Relaxed structures: HgBe3S3Se

In HgBe3S3Se, every Be atom was replaced by Mg or Cd. Each began in the structure of HgBe3S3Se, and the atoms and the lattice relaxed within its symmetry.

HgBe3S3Se (R3m), relaxed in LDA (VASP):
{"group": "R3m", "cell": {"a": 3.591, "c": 36.307}, "sites": [["Be", "3a", 0, 0, 0.2422], ["Be", "3a", 0, 0, 0.501], ["Be", "3a", 0, 0, 0.7595], ["Hg", "3a", 0, 0, 0.0026], ["S", "3a", 0, 0, 0.2983], ["S", "3a", 0, 0, 0.5577], ["S", "3a", 0, 0, 0.8162], ["Se", "3a", 0, 0, 0.0724]]}

HgBe3S3Se (R3m), relaxed in SCAN (VASP):
{"group": "R3m", "cell": {"a": 3.637, "c": 36.649}, "sites": [["Be", "3a", 0, 0, 0.2408], ["Be", "3a", 0, 0, 0.499], ["Be", "3a", 0, 0, 0.7574], ["Hg", "3a", 0, 0, 0.9971], ["S", "3a", 0, 0, 0.1843], ["S", "3a", 0, 0, 0.4424], ["S", "3a", 0, 0, 0.7012], ["Se", "3a", 0, 0, 0.9278]]}

HgMg3S3Se (R3m), relaxed in r2SCAN (our DFT code):
{"group": "R3m", "cell": {"a": 4.107, "c": 40.034}, "sites": [["Hg", "3a", 0, 0, 0.0016], ["Mg", "3a", 0, 0, 0.2463], ["Mg", "3a", 0, 0, 0.4993], ["Mg", "3a", 0, 0, 0.7527], ["S", "3a", 0, 0, 0.185], ["S", "3a", 0, 0, 0.4381], ["S", "3a", 0, 0, 0.6917], ["Se", "3a", 0, 0, 0.9353]]}

HgCd3S3Se (R3m), relaxed in LDA (VASP):
{"group": "R3m", "cell": {"a": 4.14, "c": 40.517}, "sites": [["Cd", "3a", 0, 0, 0.2486], ["Cd", "3a", 0, 0, 0.5008], ["Cd", "3a", 0, 0, 0.753], ["Hg", "3a", 0, 0, 0.9975], ["S", "3a", 0, 0, 0.3105], ["S", "3a", 0, 0, 0.5626], ["S", "3a", 0, 0, 0.8146], ["Se", "3a", 0, 0, 0.0624]]}

HgCd3S3Se (R3m), relaxed in SCAN (VASP):
{"group": "R3m", "cell": {"a": 4.201, "c": 41.102}, "sites": [["Cd", "3a", 0, 0, 0.2486], ["Cd", "3a", 0, 0, 0.5007], ["Cd", "3a", 0, 0, 0.7529], ["Hg", "3a", 0, 0, 0.9977], ["S", "3a", 0, 0, 0.3106], ["S", "3a", 0, 0, 0.5626], ["S", "3a", 0, 0, 0.8146], ["Se", "3a", 0, 0, 0.0623]]}
